Crystal record: GeSn6C (P3m1)

This crystal was modelled from GeSi6C (P3m1; itself made from Si by substitution) by replacing Si by Sn.

We optimised the atoms and lattice with plane-wave r2SCAN in our DFT code, keeping the symmetry. For comparison we relaxed it with the hybrid HSE06 (our DFT code), PBEsol (our DFT code) and the machine-learned potential PET-OMAD-S.

Computing times, on virtual CPUs of a shared Intel Xeon server
Method | k-points | One run
r2SCAN (our DFT code) | 10×10×3 | 2.7 min on 2 CPUs
PBEsol (our DFT code) | 10×10×3 | 4.4 min on 1 CPU
revTPSS (VASP) | 10×10×3 | not given
HSE06 (our DFT code) | 8×8×3 | 9.4 min on 8 CPUs
HSE12s (our DFT code) | 8×8×3 | 8.9 min on 8 CPUs
PET-OMAD-S | n/a | 2.6 s on 1 CPU
One run is the wall time to compute the 8-atom cell from scratch, at fixed geometry with those k-points, plus any analysis of its bands, orbitals and charges, which differs between methods.

The formation energy's elemental references include diamond-cubic C. HSE06 tends to make a metal's bands too wide and its moments too large, so a GGA is often nearer to measurement. The density of states is a broadened average over interpolated bands, and can be 20% or more from the value at the Fermi level itself.

The crystal is trigonal, P3m1 (No. 156), with a = 4.280 Å, c = 14.445 Å. Its sites are C 1b (1/3, 2/3, 0.2135); Sn 1b (1/3, 2/3, 0.0607), 1c (2/3, 1/3, 0.2499), 1c (2/3, 1/3, 0.4486), 1b (1/3, 2/3, 0.5322), 1b (1/3, 2/3, 0.7283), 1c (2/3, 1/3, 0.9746); Ge 1c (2/3, 1/3, 0.7921).

Property | Method and value
Formation energy (eV/atom) | r2SCAN gives 0.480, HSE06 gives 0.518, PBEsol gives 0.466, PET-OMAD-S gives 0.442
Volume per atom (Å³) | r2SCAN gives 28.64, HSE06 gives 28.44, PBEsol gives 28.14, PET-OMAD-S gives 28.00
Bulk modulus (GPa) | PBEsol gives 50
Density of states at E_F (states/eV per atom) | r2SCAN gives 0.30, HSE06 gives 0.22, PBEsol gives 0.34
Highest phonon at Γ (cm⁻¹) | r2SCAN gives 517, PBEsol gives 509, PET-OMAD-S gives 501

It has no band gap in r2SCAN. It has none in HSE06 or HSE12s either.

At 0 K, r2SCAN finds no imaginary vibration at the zone centre, though PET-OMAD-S finds a vibration that is very soft or unstable. In r2SCAN it is unstable against its elements.